Relaxed structures from a DFT study of S on F's site in AlF3 (R-3c)

They can include metastable forms and reference structures, such as a clean host or a free molecule. Learned potentials proposed many of the starting structures, and made any amorphous part.

A periodic cell (Al38F113S, charge +2, atomic moments summing to 0.7 μB), relaxed in r2SCAN:
152
Lattice="0 0 -12.4844 7.326 9.8692 4.1615 12.21 -1.4099 -4.1615" pbc="T T T"
F 12.6 0.049 -15.617
Al 12.172 1.515 -14.585
F 6.306 0.341 -13.541
F 11.19 0.443 -13.527
F 8.742 1.067 -13.528
F 13.696 1.094 -13.524
F 11.809 2.864 -13.511
F 16.105 5.296 -13.52
Al 4.902 0.002 -12.496
Al 9.747 0.015 -12.492
Al 12.226 4.264 -12.449
F 10.836 -1.063 -11.475
F 5.296 1.417 -11.465
F 8.338 3.143 -11.474
F 5.899 3.924 -11.465
F 3.447 -0.378 -11.363
F 8.35 -0.358 -11.442
F 10.202 1.393 -11.45
F 3.444 3.165 -11.442
F 13.245 3.173 -11.419
F 10.787 3.888 -11.438
F 15.673 3.944 -11.41
F 12.663 5.66 -11.424
F 15.686 7.412 -11.447
F 18.161 8.116 -11.427
Al 4.912 2.857 -10.458
Al 9.764 2.795 -10.431
Al 17.077 7.025 -10.406
Al 12.215 7.062 -10.392
Al 14.658 2.931 -10.325
F 11.881 0.02 -9.457
S 0.917 -0.023 -9.417
F 6.872 0.008 -9.382
F 3.885 1.711 -9.434
F 8.747 1.726 -9.393
F 13.662 1.783 -9.351
F 6.303 2.492 -9.389
F 11.201 2.475 -9.382
F 9.301 4.182 -9.395
F 11.195 5.936 -9.407
F 6.327 5.973 -9.359
F 8.772 6.694 -9.361
F 16.751 8.456 -9.368
F 4.444 4.207 -9.347
F 14.181 4.293 -9.321
F 16.066 5.995 -9.349
F 13.631 6.751 -9.323
F 11.751 8.451 -9.326
Al 7.309 1.418 -8.356
Al 9.769 5.545 -8.39
Al 12.214 1.431 -8.328
Al 2.63 1.644 -8.258
Al 4.891 5.638 -8.321
Al 14.639 5.679 -8.281
F 1.069 0.911 -7.579
F 3.452 0.378 -7.351
F 10.751 1.054 -7.354
F 10.258 6.967 -7.357
F 8.285 0.331 -7.312
F 13.196 0.34 -7.272
F 5.868 1.086 -7.307
F 7.748 2.813 -7.311
F 12.633 2.824 -7.274
F 10.777 4.535 -7.304
F 5.892 4.564 -7.29
F 15.653 4.587 -7.262
F 8.349 5.293 -7.299
F 13.204 5.334 -7.251
F 5.322 7.058 -7.291
F 15.084 7.065 -7.252
F 13.21 8.799 -7.272
F 2.941 2.922 -7.195
F 8.378 8.967 -6.952
Al 9.706 0.035 -6.292
Al 7.325 4.202 -6.267
Al 9.988 8.228 -6.263
Al 4.904 0.018 -6.227
Al 12.207 4.238 -6.237
Al 19.475 8.382 -6.184
Al 14.651 8.465 -6.222
F 11.159 -0.266 -5.253
F 6.313 -0.313 -5.185
F 4.433 1.447 -5.236
F 9.326 1.447 -5.247
F 14.214 1.414 -5.189
F 6.309 3.153 -5.216
F 11.197 3.179 -5.198
F 8.756 3.913 -5.221
F 13.637 3.911 -5.191
F 6.913 5.605 -5.21
F 16.662 5.627 -5.164
F 11.769 5.679 -5.205
F 8.83 7.341 -5.203
F 13.644 7.392 -5.171
F 18.498 7.356 -5.169
F 6.317 8.014 -5.214
F 16.081 8.124 -5.18
F 3.875 3.964 -5.145
F 11.243 8.177 -5.103
Al 12.114 -1.302 -4.256
Al 4.884 2.836 -4.156
Al 9.747 2.845 -4.182
Al 14.654 2.841 -4.166
Al 7.297 6.946 -4.134
Al 12.261 7.02 -4.092
Al 17.053 7.036 -4.119
F 2.82 0.009 -3.116
F 7.759 0.012 -3.122
F 5.883 1.746 -3.135
F 10.762 1.769 -3.146
F 3.451 2.48 -3.112
F 8.33 2.494 -3.135
F 13.222 2.509 -3.115
F 5.313 4.233 -3.105
F 10.2 4.237 -3.121
F 15.084 4.231 -3.107
F 13.222 5.937 -3.081
F 8.349 5.961 -3.115
F 5.879 6.705 -3.101
F 10.787 6.716 -3.11
F 15.632 6.718 -3.094
F 7.729 8.419 -3.13
F 12.643 8.457 -3.079
F 17.499 8.466 -3.115
Al 2.435 1.427 -2.079
Al 7.318 1.423 -2.098
Al 4.869 5.632 -2.059
Al 9.793 5.634 -2.062
Al 14.662 5.629 -2.043
F 6.898 2.829 -1.055
F 11.173 8.848 -1.056
F 8.754 9.526 -1.099
F 1.416 0.349 -0.98
F 3.832 1.043 -1.008
F 3.872 4.556 -1.035
F 8.779 4.57 -1.039
F 13.667 4.562 -1.003
F 6.325 5.315 -1.043
F 11.222 5.323 -1.021
F 9.348 7.059 -1.044
F 14.233 7.054 -1.02
F 16.078 8.826 -1.047
Al 7.342 4.236 -0.021
Al 9.77 8.46 0.003
Al 14.65 8.475 0.006
F 7.759 5.642 1.035
F 10.791 7.409 1.037
F 8.325 8.13 1.038
F 5.885 7.419 1.098
F 13.227 8.139 1.062
Al 7.338 7.035 2.081
F 6.986 8.452 3.208

A periodic cell (Al16F47S, charge +2, atomic moments summing to 0.7 μB), relaxed in r2SCAN:
64
Lattice="-4.884 -8.4593 0 -9.768 0 0 -4.884 -2.8198 -8.323" pbc="T T T"
Al -14.596 -11.231 -8.317
Al -17.046 -7.072 -8.28
F -11.276 -8.212 -7.384
F -13.502 -3.925 -7.398
F -9.354 -9.886 -7.296
F -14.182 -9.832 -7.269
F -13.628 -7.327 -7.255
F -11.628 -5.772 -7.296
F -8.727 -3.854 -7.276
F -6.229 -3.214 -7.277
F -16.069 -8.142 -7.21
F -8.707 -7.472 -7.203
F -6.889 -5.66 -7.248
F -11.155 -3.097 -7.223
Al -9.905 -8.428 -6.355
Al -12.03 -4.368 -6.422
Al -14.611 -8.438 -6.225
Al -7.313 -4.227 -6.241
F -15.662 -9.564 -5.151
F -10.816 -9.448 -5.231
F -8.372 -9.335 -5.185
F -13.228 -8.789 -5.16
F -10.129 -7.08 -5.226
F -15.023 -7.025 -5.163
F -8.344 -5.291 -5.221
F -13.243 -4.991 -5.217
F -10.784 -4.556 -5.187
F -5.909 -4.59 -5.16
F -7.688 -2.808 -5.19
S -3.846 -2.69 -5.176
Al -9.719 -5.653 -4.149
Al -4.916 -5.626 -4.103
Al -7.324 -1.4 -4.13
Al -11.933 -1.334 -3.858
F -8.699 -6.779 -3.18
F -13.575 -6.62 -3.155
F -11.78 -8.444 -3.111
F -6.725 -8.333 -3.078
F -11.14 -5.98 -3.124
F -9.26 -4.282 -3.077
F -4.413 -4.152 -3.123
F -11.134 -2.64 -3.102
F -6.203 -2.403 -3.115
F -8.742 -1.789 -3.103
F -6.309 -5.897 -3.044
F -3.683 -1.673 -2.924
Al -12.168 -7.027 -2.078
Al -7.33 -6.977 -2.034
Al -9.686 -2.887 -2.03
Al -4.87 -2.806 -1.973
F -13.233 -8.087 -1.079
F -8.303 -8.122 -1.059
F -7.89 -5.61 -1.066
F -5.898 -3.949 -1.067
F -10.201 -1.414 -1.098
F -10.751 -7.383 -1.024
F -5.913 -7.328 -0.989
F -12.587 -5.632 -1.022
F -10.709 -3.912 -0.977
F -3.451 -3.188 -0.958
F -8.267 -3.086 -0.995
F -5.309 -1.411 -0.957
Al -14.653 -8.473 -0.076
Al -7.356 -4.269 -0.05

A periodic cell (Al16F47S, charge +5), relaxed in r2SCAN:
64
Lattice="-4.884 -8.4593 0 -9.768 0 0 -4.884 -2.8198 -8.323" pbc="T T T"
F -11.391 -8.318 -7.508
F -13.596 -7.267 -7.487
F -11.51 -5.895 -7.487
F -8.815 -7.476 -7.384
F -14.306 -9.921 -7.349
F -6.935 -5.693 -7.306
F -8.795 -3.946 -7.251
F -6.23 -3.23 -7.327
F -9.406 -9.919 -7.236
F -16.072 -8.166 -7.176
F -11.356 -3.378 -7.213
Al -10.065 -8.363 -6.427
Al -14.418 -8.338 -6.444
Al -11.735 -4.789 -6.255
Al -7.303 -4.297 -6.219
S -17.15 -9.948 -6.113
F -10.278 -6.965 -5.375
F -13.141 -5.262 -5.438
F -15.869 -9.854 -5.254
F -13.215 -8.866 -5.318
F -8.139 -8.845 -5.316
F -14.942 -7.117 -5.268
F -5.787 -4.602 -5.322
F -7.704 -2.845 -5.28
F -12.883 -2.649 -5.321
F -10.747 -9.433 -5.209
F -8.275 -5.405 -5.191
F -10.62 -4.499 -5.034
Al -14.583 -5.643 -4.249
Al -7.362 -1.452 -4.208
Al -9.663 -5.759 -4.114
F -8.742 -7.006 -3.256
F -6.315 -5.931 -3.302
F -4.352 -4.192 -3.261
F -13.603 -6.671 -3.155
F -6.384 -2.554 -3.207
F -8.865 -1.819 -3.225
F -11.89 -8.546 -3.112
F -11.117 -6.095 -3.134
F -9.179 -4.413 -3.062
F -6.763 -8.527 -3.033
F -11.243 -2.66 -2.999
F -3.921 -1.689 -3.039
Al -7.277 -6.962 -2.299
Al -9.667 -2.996 -2.174
Al -5 -2.895 -2.217
Al -12.2 -7.11 -2.112
Al -2.442 -1.477 -2.118
F -7.938 -5.711 -1.236
F -5.832 -4.11 -1.232
F -3.239 -2.959 -1.163
F -10.547 -1.334 -1.156
F -8.171 -8.522 -1.12
F -5.959 -7.154 -1.117
F -8.25 -3.036 -1.111
F -13.32 -8.205 -0.96
F -10.799 -7.572 -1.029
F -12.549 -5.674 -1.037
F -10.65 -3.924 -0.964
F -5.344 -1.588 -0.993
Al -7.325 -4.329 -0.294
Al -5.102 -8.29 -0.183
Al -12.16 -4.26 -0.027
Al -4.87 -0.137 -0.044

A periodic cell (Al38F113S, charge +5), relaxed in r2SCAN:
152
Lattice="0 0 -12.4844 7.326 9.8692 4.1615 12.21 -1.4099 -4.1615" pbc="T T T"
F 12.549 -0.033 -15.533
Al 11.874 1.531 -14.698
F 11.203 0.381 -13.55
F 8.757 1.116 -13.595
F 6.325 0.387 -13.538
F 13.838 1.081 -13.541
F 11.796 2.813 -13.54
Al 4.966 -0.029 -12.55
Al 9.673 -0.003 -12.54
Al 12.222 4.241 -12.464
F 5.943 4.016 -11.578
F 10.688 -1.091 -11.503
F 8.245 -0.337 -11.502
F 10.171 1.349 -11.49
F 8.336 3.14 -11.544
F 10.797 3.835 -11.465
F 15.682 3.932 -11.494
F 15.68 7.369 -11.462
F 18.181 8.083 -11.451
F 5.151 1.392 -11.386
F 13.242 3.084 -11.43
F 12.685 5.616 -11.441
F 3.43 3.126 -11.314
Al 5.075 3 -10.553
Al 9.754 2.739 -10.472
Al 14.707 2.955 -10.432
Al 12.233 6.994 -10.384
Al 17.066 7.011 -10.399
S 2.349 1.368 -10.185
F 9.276 4.117 -9.452
F 6.83 -0.029 -9.378
F 1.692 0.222 -9.389
F 13.769 1.365 -9.373
F 8.701 1.703 -9.415
F 6.23 2.427 -9.394
F 11.237 2.381 -9.434
F 4.483 4.181 -9.382
F 11.212 5.846 -9.436
F 6.359 5.949 -9.406
F 16.071 5.94 -9.361
F 8.804 6.68 -9.406
F 16.66 8.473 -9.435
F 11.71 -0.096 -9.284
F 3.643 1.423 -9.334
F 14.161 4.199 -9.332
F 13.64 6.699 -9.333
F 11.756 8.412 -9.294
Al 9.754 5.463 -8.462
Al 4.929 5.671 -8.358
Al 12.111 1.341 -8.27
Al 7.28 1.379 -8.349
Al 14.642 5.631 -8.291
F 10.746 4.429 -7.367
F 8.33 5.277 -7.366
F 10.351 6.836 -7.409
F 8.202 0.271 -7.321
F 5.784 1.038 -7.296
F 10.647 1.105 -7.314
F 7.661 2.792 -7.316
F 12.66 2.757 -7.335
F 5.858 4.569 -7.318
F 13.189 5.276 -7.282
F 5.348 7.057 -7.297
F 15.056 7.059 -7.288
F 13.147 0.291 -7.188
F 15.642 4.566 -7.245
F 13.11 8.795 -7.218
F 3.397 0.212 -7.1
F 0.955 1.132 -7.114
F 2.935 2.796 -7.117
F 10.49 9.365 -7.103
Al 9.611 0.043 -6.294
Al 7.269 4.239 -6.298
Al 12.168 4.188 -6.302
Al 19.347 8.437 -6.273
Al 4.98 -0.15 -6.243
Al 2.433 1.386 -6.153
Al 10.18 7.925 -6.177
Al 14.663 8.443 -6.231
F 8.743 7.564 -5.37
F 11.098 -0.159 -5.253
F 9.178 1.477 -5.307
F 11.145 3.145 -5.251
F 8.702 3.976 -5.282
F 6.914 5.694 -5.258
F 11.731 5.687 -5.277
F 1.654 -0.06 -5.219
F 4.077 1.454 -5.226
F 6.205 3.171 -5.241
F 13.563 3.875 -5.189
F 16.662 5.647 -5.164
F 13.703 7.316 -5.186
F 18.562 7.337 -5.167
F 16.116 8.141 -5.214
F 6.316 8.158 -5.205
F 6.323 -0.258 -5.137
F 14.233 1.385 -5.113
F 3.813 3.965 -5.118
F 11.37 8.192 -5.029
Al 11.982 -1.289 -4.352
Al 9.64 2.887 -4.282
Al 14.609 2.87 -4.181
Al 7.264 7.064 -4.158
Al 4.851 2.902 -4.095
Al 12.361 6.927 -4.093
Al 17.07 7.051 -4.123
F 10.563 1.7 -3.266
F 5.822 1.717 -3.185
F 8.237 2.557 -3.211
F 10.184 4.234 -3.192
F 8.418 6.086 -3.222
F 7.745 0.009 -3.115
F 13.163 2.373 -3.108
F 15.064 4.16 -3.063
F 5.308 4.257 -3.073
F 13.241 5.809 -3.098
F 5.87 6.747 -3.123
F 10.857 6.712 -3.145
F 15.629 6.692 -3.112
F 7.756 8.52 -3.143
F 17.482 8.48 -3.096
F 2.851 -0.016 -3.032
F 3.422 2.48 -3.05
F 12.775 8.337 -3.045
Al 7.311 1.454 -2.154
Al 9.82 5.671 -2.13
Al 2.412 1.402 -2.024
Al 14.675 5.617 -2.028
Al 4.875 5.674 -2.048
F 6.883 2.858 -1.11
F 8.806 4.6 -1.143
F 11.226 5.295 -1.059
F 16.135 5.304 -1.061
F 6.365 5.364 -1.093
F 9.392 7.138 -1.1
F 13.682 4.522 -0.99
F 3.871 4.563 -0.985
F 14.207 7.05 -1.03
F 16.062 8.811 -1.026
F 1.378 0.352 -0.878
F 3.786 0.993 -0.91
F 11.298 8.786 -0.927
Al 7.414 4.277 -0.119
Al 14.643 8.449 0.035
Al 9.843 8.417 0.07
F 7.822 5.661 0.966
F 8.336 8.166 0.992
F 10.781 7.337 1.09
F 5.905 7.426 1.087
F 13.214 8.117 1.083
Al 7.369 7.023 2.034
F 6.997 8.441 3.181

A periodic cell (Al16F47S, charge +5), relaxed in r2SCAN:
64
Lattice="-4.884 -8.4593 0 -9.768 0 0 -4.884 -2.8198 -8.323" pbc="T T T"
Al -9.84 -2.91 -8.279
F -11.418 -8.308 -7.509
F -8.848 -7.313 -7.403
F -13.647 -7.208 -7.413
F -11.586 -5.887 -7.381
F -14.303 -9.861 -7.322
F -6.922 -5.621 -7.331
F -13.607 -3.885 -7.281
F -8.738 -3.871 -7.278
F -16.05 -8.058 -7.209
F -11.227 -3.304 -7.194
F -6.238 -3.143 -7.198
F -17.628 -9.84 -6.958
Al -10.132 -7.953 -6.495
Al -14.487 -8.326 -6.409
Al -12.143 -4.582 -6.398
Al -7.351 -4.257 -6.191
F -9.877 -9.506 -5.789
S -7.818 -9.821 -5.432
F -16.023 -9.852 -5.311
F -13.145 -8.846 -5.34
F -8.45 -5.38 -5.283
F -13.243 -5.325 -5.282
F -7.91 -8.325 -5.165
F -5.939 -4.669 -5.2
F -7.765 -2.799 -5.192
F -14.999 -7.198 -5.146
F -10.438 -7.018 -5.145
F -10.899 -4.569 -5.134
Al -14.638 -5.666 -4.17
Al -9.79 -5.654 -4.113
Al -7.615 -1.443 -4.063
F -11.898 -8.493 -3.18
F -8.728 -6.834 -3.198
F -9.226 -4.259 -3.181
F -4.445 -4.148 -3.211
F -6.434 -2.437 -3.213
F -13.617 -6.655 -3.097
F -6.284 -5.974 -3.112
F -9.06 -1.686 -3.128
F -11.139 -5.978 -3.002
F -11.364 -2.638 -2.986
F -3.981 -1.633 -3.028
F -6.778 -8.544 -2.939
Al -9.793 -2.991 -2.158
Al -5.076 -2.855 -2.185
Al -12.225 -7.056 -2.068
Al -7.29 -6.992 -2.135
Al -2.531 -1.461 -2.038
F -5.927 -4.035 -1.185
F -8.236 -8.471 -1.12
F -7.966 -5.688 -1.149
F -8.337 -3.013 -1.124
F -3.286 -2.916 -1.141
F -10.615 -1.491 -1.079
F -13.341 -8.126 -0.995
F -10.822 -7.539 -1.028
F -12.629 -5.632 -0.979
F -10.688 -3.997 -1.02
F -5.376 -1.554 -0.975
F -5.946 -7.373 -0.906
Al -7.421 -4.269 -0.249
Al -9.86 -0.182 -0.077
Al -12.133 -4.235 -0.006

A periodic cell (Al16F47S, charge +5), relaxed in r2SCAN:
64
Lattice="-4.884 -8.4593 0 -9.768 0 0 -4.884 -2.8198 -8.323" pbc="T T T"
Al -14.519 -11.164 -8.282
Al -12.165 -4.18 -8.242
Al -4.971 -2.778 -8.198
Al -12.184 -7.17 -8.14
F -8.877 -7.431 -7.49
F -14.004 -9.742 -7.409
F -11.653 -5.622 -7.359
F -11.208 -2.962 -7.447
F -16.023 -8.065 -7.32
F -7.066 -5.649 -7.302
F -13.636 -3.964 -7.308
F -11.293 -8.265 -7.151
F -13.667 -7.136 -7.176
F -8.86 -3.863 -7.196
F -6.354 -3.206 -7.246
F -9.263 -9.928 -7.119
Al -14.544 -8.444 -6.369
Al -9.761 -8.392 -6.249
Al -7.363 -4.261 -6.22
F -15.515 -9.68 -5.435
F -8.197 -8.319 -5.305
F -10.175 -6.869 -5.31
F -5.857 -4.826 -5.269
F -11.292 -3.892 -5.278
F -13.187 -8.729 -5.233
F -7.626 -2.818 -5.184
F -8.36 -5.23 -5.08
F -10.627 -9.411 -5.044
F -15.34 -7.341 -4.974
F -13.074 -5.367 -4.938
S -12.676 -3.777 -4.637
Al -6.88 -8.892 -4.44
Al -12.184 -9.836 -4.218
Al -9.588 -5.824 -3.999
Al -5.108 -5.816 -4.016
F -2.736 -1.909 -3.891
F -11.128 -6.133 -3.217
F -4.659 -4.21 -3.2
F -12.142 -4.056 -3.248
F -8.871 -1.812 -3.218
F -11.905 -8.52 -3.055
F -9.461 -4.242 -3.062
F -6.29 -2.427 -3.071
F -8.664 -6.913 -3.028
F -13.731 -6.732 -2.995
F -6.585 -8.338 -2.879
F -6.464 -5.882 -2.948
Al -12.144 -7.07 -2.088
Al -9.613 -2.796 -1.97
Al -5.119 -3.01 -1.93
Al -7.305 -7.01 -1.833
F -3.559 -3.089 -1.181
F -10.632 -7.431 -1.149
F -12.528 -5.656 -1.088
F -10.804 -3.719 -1.078
F -10.157 -1.321 -1.1
F -8.232 -8.296 -1.017
F -5.973 -4.147 -0.983
F -13.006 -8.361 -0.868
F -7.947 -5.595 -0.924
F -8.118 -2.822 -0.941
F -5.661 -1.525 -0.921
F -5.833 -7.217 -0.846
Al -2.478 -4.212 -0.036

A periodic cell (Al16F47S, charge +4, atomic moments summing to 0.7 μB), relaxed in r2SCAN:
64
Lattice="-4.884 -8.4593 0 -9.768 0 0 -4.884 -2.8198 -8.323" pbc="T T T"
F -11.388 -8.234 -7.48
F -13.627 -7.191 -7.451
F -11.597 -5.773 -7.48
F -14.242 -9.833 -7.371
F -8.807 -7.419 -7.345
F -6.925 -5.669 -7.289
F -13.589 -3.878 -7.29
F -8.781 -3.892 -7.293
F -6.305 -3.168 -7.281
F -9.316 -9.845 -7.176
F -16.09 -8.18 -7.215
F -11.238 -3.158 -7.162
Al -14.459 -8.29 -6.437
Al -10.056 -8.35 -6.421
Al -12.155 -4.563 -6.428
Al -7.343 -4.245 -6.223
S -17.183 -10.005 -5.833
F -13.242 -8.8 -5.305
F -10.245 -7.034 -5.306
F -13.216 -5.34 -5.3
F -8.385 -5.332 -5.251
F -15.782 -9.759 -5.216
F -10.778 -9.455 -5.238
F -8.11 -8.763 -5.209
F -15.049 -7.112 -5.244
F -10.881 -4.569 -5.205
F -5.882 -4.588 -5.248
F -7.772 -2.806 -5.248
Al -12.271 -9.861 -4.208
Al -9.778 -5.692 -4.188
Al -14.635 -5.632 -4.208
F -8.728 -6.844 -3.216
F -6.309 -5.922 -3.191
F -9.301 -4.312 -3.166
F -4.403 -4.153 -3.225
F -6.405 -2.497 -3.19
F -8.892 -1.75 -3.212
F -11.875 -8.492 -3.138
F -13.657 -6.669 -3.136
F -11.174 -6.039 -3.138
F -6.779 -8.496 -2.995
F -11.291 -2.598 -3.015
F -3.918 -1.66 -3.044
Al -7.274 -6.956 -2.185
Al -9.717 -2.942 -2.178
Al -5.019 -2.833 -2.198
Al -12.234 -7.063 -2.114
Al -2.454 -1.435 -2.068
F -7.909 -5.656 -1.172
F -5.831 -4.025 -1.177
F -8.277 -3.042 -1.157
F -8.212 -8.457 -1.131
F -12.602 -5.604 -1.053
F -3.255 -2.892 -1.131
F -10.541 -1.385 -1.119
F -13.311 -8.113 -1.042
F -10.797 -7.485 -1.044
F -5.951 -7.3 -0.978
F -10.683 -3.918 -0.989
F -5.374 -1.507 -0.998
Al -7.335 -4.253 -0.246
Al -4.933 -8.43 0.001
Al -12.168 -4.24 -0.004
Al -4.907 -0.057 -0.012

A periodic cell (Al38F113S, charge +4, atomic moments summing to 0.7 μB), relaxed in r2SCAN:
152
Lattice="0 0 -12.4844 7.326 9.8692 4.1615 12.21 -1.4099 -4.1615" pbc="T T T"
F 12.67 0.03 -15.481
Al 11.929 1.534 -14.705
F 6.321 0.391 -13.552
F 11.222 0.392 -13.554
F 8.763 1.118 -13.596
F 13.886 1.081 -13.499
F 11.821 2.813 -13.539
Al 4.949 -0.003 -12.522
Al 9.7 0.011 -12.545
Al 12.228 4.258 -12.48
F 5.96 4.053 -11.558
F 10.722 -1.079 -11.517
F 8.3 -0.324 -11.48
F 10.193 1.374 -11.498
F 8.346 3.15 -11.527
F 10.816 3.848 -11.465
F 15.693 3.942 -11.506
F 5.26 1.457 -11.434
F 3.453 3.127 -11.354
F 13.264 3.105 -11.45
F 12.693 5.627 -11.446
F 15.673 7.37 -11.45
F 18.156 8.113 -11.418
F 3.436 -0.336 -11.307
Al 5.094 3.002 -10.555
Al 9.771 2.76 -10.466
Al 14.723 2.964 -10.444
Al 12.245 7.014 -10.379
Al 17.087 7.027 -10.404
S 2.365 1.282 -10.046
F 6.877 -0.016 -9.362
F 13.779 1.386 -9.421
F 8.741 1.718 -9.405
F 6.26 2.439 -9.383
F 11.247 2.381 -9.423
F 9.31 4.144 -9.447
F 4.483 4.184 -9.392
F 6.359 5.945 -9.431
F 11.232 5.87 -9.429
F 16.084 5.944 -9.37
F 8.814 6.686 -9.424
F 16.663 8.476 -9.417
F 11.739 -0.08 -9.32
F 3.745 1.482 -9.35
F 14.176 4.204 -9.342
F 13.66 6.706 -9.34
F 11.774 8.431 -9.307
Al 9.774 5.504 -8.444
Al 4.931 5.686 -8.383
Al 12.136 1.34 -8.274
Al 7.333 1.378 -8.33
Al 14.66 5.639 -8.294
F 12.679 2.768 -7.361
F 10.766 4.449 -7.373
F 8.338 5.292 -7.359
F 10.318 6.895 -7.413
F 8.302 0.299 -7.293
F 5.831 1.05 -7.286
F 10.736 1.064 -7.253
F 7.694 2.806 -7.316
F 5.871 4.58 -7.337
F 15.656 4.558 -7.257
F 13.208 5.277 -7.292
F 5.348 7.069 -7.319
F 15.087 7.055 -7.282
F 13.209 8.834 -7.271
F 13.204 0.299 -7.247
F 0.989 1.112 -7.179
F 8.427 8.876 -7.186
F 3.402 0.247 -7.148
F 2.96 2.81 -7.137
Al 9.832 8.132 -6.386
Al 4.979 -0.142 -6.279
Al 7.28 4.246 -6.305
Al 12.185 4.186 -6.306
Al 19.376 8.433 -6.289
Al 9.723 -0.014 -6.223
Al 2.444 1.399 -6.183
Al 14.671 8.455 -6.243
F 1.662 -0.046 -5.255
F 4.09 1.448 -5.257
F 9.248 1.43 -5.267
F 11.162 3.122 -5.266
F 6.211 3.158 -5.266
F 8.709 3.949 -5.285
F 11.739 5.62 -5.275
F 13.621 7.368 -5.256
F 6.326 -0.29 -5.179
F 13.591 3.857 -5.216
F 6.89 5.658 -5.24
F 16.665 5.651 -5.179
F 8.756 7.442 -5.212
F 18.568 7.35 -5.181
F 6.319 8.136 -5.196
F 11.137 8.127 -5.207
F 16.108 8.132 -5.204
F 11.187 -0.321 -5.147
F 14.248 1.395 -5.145
F 3.833 3.972 -5.136
Al 9.666 2.873 -4.279
Al 14.632 2.86 -4.189
Al 7.293 7.042 -4.159
Al 12.236 6.974 -4.211
Al 4.871 2.912 -4.109
Al 17.086 7.049 -4.131
F 5.839 1.726 -3.205
F 10.6 1.713 -3.247
F 8.252 2.548 -3.21
F 10.192 4.228 -3.195
F 13.223 5.924 -3.156
F 8.355 6.02 -3.151
F 10.806 6.716 -3.169
F 12.67 8.397 -3.179
F 2.894 -0.007 -3.081
F 7.746 0.017 -3.136
F 13.192 2.422 -3.1
F 3.438 2.497 -3.086
F 15.052 4.194 -3.104
F 5.332 4.263 -3.088
F 15.646 6.712 -3.121
F 5.875 6.753 -3.125
F 7.77 8.502 -3.122
F 17.528 8.455 -3.094
Al 7.313 1.451 -2.15
Al 14.646 5.648 -2.08
Al 4.894 5.678 -2.056
Al 9.81 5.662 -2.137
Al 2.442 1.405 -2.045
F 6.891 2.864 -1.106
F 8.835 4.574 -1.12
F 11.226 5.306 -1.067
F 16.11 5.298 -1.089
F 6.383 5.369 -1.098
F 9.397 7.133 -1.099
F 1.434 0.361 -0.963
F 3.849 1.045 -0.974
F 13.662 4.55 -1.035
F 3.898 4.567 -0.995
F 14.203 7.059 -1.044
F 11.294 8.778 -0.978
F 16.075 8.781 -1.025
Al 7.424 4.283 -0.112
Al 14.656 8.446 0.027
Al 9.861 8.415 0.056
F 7.852 5.674 0.955
F 5.919 7.391 1.041
F 8.353 8.172 0.969
F 10.802 7.341 1.076
F 13.222 8.125 1.071
Al 7.376 7.033 2.021
F 6.979 8.416 3.132
Al 7.297 9.828 4.134

A periodic cell (Al16F47S, charge +5), relaxed in HSE06:
64
Lattice="-4.884 -8.4593 0 -9.768 0 0 -4.884 -2.8198 -8.323" pbc="T T T"
F -14.278 -9.85 -7.281
F -16.116 -8.082 -7.297
F -8.824 -7.464 -7.29
F -11.721 -5.893 -7.272
F -7.049 -5.632 -7.26
F -6.241 -3.198 -7.317
F -13.569 -7.328 -7.203
F -8.813 -3.766 -7.234
F -11.69 -2.618 -7.237
F -9.247 -10.082 -7.134
F -11.262 -8.195 -7.103
F -13.357 -4.053 -6.736
Al -14.789 -8.474 -6.271
Al -9.655 -8.576 -6.249
Al -7.342 -4.225 -6.226
Al -12.192 -7.058 -5.964
S -12.427 -3.109 -6.029
F -11.358 -4.038 -5.528
F -13.054 -8.56 -5.275
F -5.843 -4.673 -5.289
F -15.759 -9.609 -5.214
F -10.506 -6.897 -5.219
F -8.565 -5.222 -5.206
F -7.64 -2.758 -5.221
F -10.684 -9.443 -5.09
F -8.267 -8.705 -5.133
F -15.129 -7.158 -5.123
F -13.059 -5.843 -5.079
Al -4.905 -5.68 -4.112
Al -7.267 -1.444 -4.078
Al -7.243 -9.502 -3.899
Al -9.679 -5.695 -3.943
F -4.338 -4.145 -3.335
F -11.288 -2.418 -3.193
F -8.827 -1.705 -3.246
F -3.828 -1.627 -3.163
F -11.851 -8.425 -3.102
F -8.703 -6.834 -3.119
F -11.198 -5.956 -3.104
F -6.386 -5.74 -3.125
F -9.439 -4.168 -3.15
F -6.278 -2.469 -3.062
F -6.599 -8.217 -3.006
F -13.757 -6.709 -2.945
Al -7.242 -6.832 -2.061
Al -4.788 -2.807 -2.148
Al -9.846 -2.722 -2.131
Al -12.242 -7.051 -2.013
F -8.077 -8.053 -1.056
F -7.908 -5.498 -1.083
F -5.809 -3.942 -1.145
F -3.418 -3.163 -1.114
F -8.359 -2.92 -1.1
F -10.27 -1.271 -1.132
F -10.731 -7.451 -1.035
F -12.591 -5.652 -0.994
F -10.756 -3.78 -1.019
F -5.202 -1.393 -1.008
F -13.248 -8.158 -0.92
F -5.857 -6.969 -0.939
Al -7.322 -4.049 -0.346
Al -9.504 -8.402 -0.176
Al -5.078 -8.298 -0.186
Al -2.459 -4.188 -0.03
